Relaxed structures: AgGaTe2

In AgGaTe2, one Ga atom in 8 was replaced by Al or Ti. All runs used one cell of 32 atoms, in which the atoms and the lattice relaxed.

Al substituting for Ga in AgGaTe2 (I-42d), 1 in 8, relaxed in r2SCAN (VASP):
{"group": "I-4", "cell": {"a": 9.001, "c": 24.224}, "sites": [["Ag", "4e", 0, 0, 0.2503], ["Ag", "4f", 0, 0.5, 0.5001], ["Ag", "8g", 0.2492, 0.7502, 0.8748], ["Al", "2d", 0, 0.5, 0.75], ["Ga", "2a", 0, 0, 0], ["Ga", "2b", 0, 0, 0.5], ["Ga", "2c", 0, 0.5, 0.25], ["Ga", "8g", 0.2492, 0.2502, 0.3752], ["Te", "8g", 0.0091, 0.2597, 0.3125], ["Te", "8g", 0.0092, 0.7596, 0.5626], ["Te", "8g", 0.0094, 0.7594, 0.0624], ["Te", "8g", 0.011, 0.2602, 0.8122]]}

Al substituting for Ga in AgGaTe2 (I-42d), 1 in 8, relaxed in PBEsol (VASP):
{"group": "I-4", "cell": {"a": 8.879, "c": 24.223}, "sites": [["Ag", "4e", 0, 0, 0.2503], ["Ag", "4f", 0, 0.5, 0.5002], ["Ag", "8g", 0.2493, 0.7502, 0.8749], ["Al", "2d", 0, 0.5, 0.75], ["Ga", "2a", 0, 0, 0], ["Ga", "2b", 0, 0, 0.5], ["Ga", "2c", 0, 0.5, 0.25], ["Ga", "8g", 0.2491, 0.2502, 0.3752], ["Te", "8g", 0.0063, 0.2569, 0.3125], ["Te", "8g", 0.0065, 0.7569, 0.5626], ["Te", "8g", 0.0066, 0.7566, 0.0624], ["Te", "8g", 0.0081, 0.257, 0.8123]]}

Ti substituting for Ga in AgGaTe2 (I-42d), 1 in 8, spin-polarized, relaxed in r2SCAN (VASP):
{"group": "I-4", "cell": {"a": 8.988, "c": 24.426}, "sites": [["Ag", "4e", 0, 0, 0.2499], ["Ag", "4f", 0, 0.5, 0.5032], ["Ag", "8g", 0.2483, 0.7505, 0.8751], ["Ga", "2a", 0, 0, 0], ["Ga", "2b", 0, 0, 0.5], ["Ga", "2c", 0, 0.5, 0.25], ["Ga", "8g", 0.2442, 0.7459, 0.1237], ["Te", "8g", 0.0059, 0.7563, 0.0608], ["Te", "8g", 0.0075, 0.2596, 0.3123], ["Te", "8g", 0.011, 0.7616, 0.5633], ["Te", "8g", 0.0143, 0.2576, 0.8142], ["Ti", "2d", 0, 0.5, 0.75]]}

Ti substituting for Ga in AgGaTe2 (I-42d), 1 in 8, spin-polarized, relaxed in PBEsol (VASP):
{"group": "I-4", "cell": {"a": 8.867, "c": 24.369}, "sites": [["Ag", "4e", 0, 0, 0.2502], ["Ag", "4f", 0, 0.5, 0.5026], ["Ag", "8g", 0.2471, 0.7502, 0.8749], ["Ga", "2a", 0, 0, 0], ["Ga", "2b", 0, 0, 0.5], ["Ga", "2c", 0, 0.5, 0.25], ["Ga", "8g", 0.2448, 0.7462, 0.124], ["Te", "8g", 0.0031, 0.7541, 0.0611], ["Te", "8g", 0.0043, 0.2571, 0.3124], ["Te", "8g", 0.008, 0.7586, 0.5633], ["Te", "8g", 0.012, 0.2566, 0.813], ["Ti", "2d", 0, 0.5, 0.75]]}
